Trigonal ScSbY2O6 from first principles

This crystal was modelled from BiInO3 (R3c) by replacing Bi by Sb, then making a 2 + 2 superlattice of Sb and Sc (0001) planes (on the ordered crystal's own axes), then replacing In by Y.

VASP relaxed the cell in r2SCAN, with PBE PAW potentials (O, Sc_sv, Y_sv, Sb), a 520 eV cutoff, Gaussian smearing of 0.02 eV. That geometry also served for the hybrid HSE06 (VASP).

Computing times, on virtual CPUs of a shared Intel Xeon server
Method | k-points | One run
r2SCAN (VASP) | 4×4×4 | 5.3 min on 2 CPUs
revTPSS (VASP) | 4×4×4 | 8.5 min on 2 CPUs
HSE06 (VASP) | 3×3×3 | 22 min on 16 CPUs
One run is the wall time to compute the 20-atom cell from scratch, at fixed geometry with those k-points, plus any analysis of its bands, orbitals and charges, which differs between methods. Semilocal runs correct the energies, forces and stresses of HSE06 (VASP) for a coarse k-mesh, and a single run's time leaves them out.

A machine-learned potential finds that this structure, once disturbed, distorts and gains at least 10 meV per atom. Spin-orbit coupling is left out of the properties listed below, though the crystal holds Sb. The HSE06 k-mesh is coarse, which can put its gap about 0.05 eV off.

Property | Method and value
Band gap (eV) | r2SCAN gives 2.98, HSE06 gives 3.93
Formation energy (eV/atom) | r2SCAN gives −3.175
Volume per atom (Å³) | r2SCAN gives 13.74

In r2SCAN the gap is indirect; the valence edge is mainly O p; the conduction edge is mainly Sc d.

At 0 K, the machine-learned potential MACE-MPA-0 finds it unstable against strain.

{"space_group": "R3 (No. 146, hexagonal axes)", "abc_angstrom": [5.791, 5.791, 28.38], "angles": [90, 90, 120], "sites": [["O", "9b", 0.3768, 0.3, 0.1356], ["O", "9b", 0.2949, 0.258, 0.3019], ["O", "9b", 0.3158, 0.0405, 0.047], ["O", "9b", 0.0518, 0.4235, 0.2252], ["Y", "3a", 0, 0, 0.1075], ["Y", "3a", 0, 0, 0.62], ["Y", "3a", 0, 0, 0.3634], ["Y", "3a", 0, 0, 0.8599], ["Sc", "3a", 0, 0, 0], ["Sb", "3a", 0, 0, 0.5079], ["Sc", "3a", 0, 0, 0.753], ["Sb", "3a", 0, 0, 0.2515]]}